LiCoRhF6 (P42nm)

The starting structure is that of LiNiRhF6 (P42nm), with Ni replaced by Co.

VASP relaxed the atoms and the lattice in PBE+U, with PBE PAW potentials (Li_sv, F, Co, Rh_pv), a 520 eV cutoff, Gaussian smearing of 0.05 eV, U = 3.32 eV on Co d and 5×5×3 k-points along the computed cell's own vectors. r2SCAN was run once at that geometry, with no U, from the same starting spins. The spins are collinear and spin–orbit coupling is left out, so no moment has an orbital part. An atom's moment is the part within a sphere round it, so the atoms' moments needn't add up to the cell's. In a test, such moments on V to Ni lay typically 0.2 to 0.4 μB from measured ordered moments. In a test, a search of spin orders like the one below ended with antiparallel spins for three in four known antiferromagnets, and with parallel ones for seven in eight ferromagnets.

Computing times, on virtual CPUs of a shared server
Method | k-points | Work | Runs | Total CPU time
PBE+U (VASP) | 5×5×3 | 1 cell of 18 atoms, relaxed | 3 | 83 min
r2SCAN (VASP) | 5×5×3 | 1 cell of 18 atoms, fixed geometry | 1 | 3.2 h
A total includes any relaxation, mostly from another method's geometry, and further runs for band edges, spin states, other properties or references, whose cells and meshes can differ.

The PBE+U formation energy is against the pure elements, each relaxed by the same method but with no U on Co. It includes the fitted corrections of Wang et al. (2021) that the Materials Project uses: −0.462 eV for each F and −1.638 eV for each Co. In a test on known compounds, such values lay typically 0.05 eV per atom from measured enthalpies, and over 0.18 in one case of ten. It doesn't show whether the crystal is stable against other compounds.

The crystal is tetragonal, P42nm (No. 102), with a = 4.721 Å, c = 9.405 Å. These and the sites are of the conventional cell, and the computed one has 18 atoms.

Element | Site | Position | Spin moment in PBE+U (μB) | Spin moment in r2SCAN (μB)
Li | 2a | 0, 0, 0.9984 | 0.00 | 0.00
F | 4c | 0.1927, 0.8073, 0.4961 | 0.03 | 0.03
F | 4c | 0.1946, 0.8054, 0.1690 | 0.03 | 0.03
F | 4c | 0.3006, 0.3006, 0.3350 | 0.02 | 0.03
Co | 2a | 0, 0, 0.6690 | 2.78 | 2.76
Rh | 2a | 0, 0, 0.3326 | 0.03 | 0.02

Net spin moment of the 18-atom cell: PBE+U gives 6.00 μB, r2SCAN gives 6.00 μB
Formation energy: PBE+U gives −2.363 eV/atom
Volume: PBE+U gives 11.64 Å³ per atom

In PBE+U the state given has parallel spins, and a gap at the computed k-points. Its spins started with sizes of 4 μB on Co and 1 μB on Rh. The crystal was first relaxed from a start with parallel spins, and one other pattern of signs was then tried at that geometry. The first state is the one given. The other had antiparallel spins that cancel, and lay within 1 meV per atom of Co of it, above or below. So small a difference leaves the true order open. The relaxation kept the symmetry of the atoms and their starting spins. Any distortions of under 0.02 Å were then averaged out.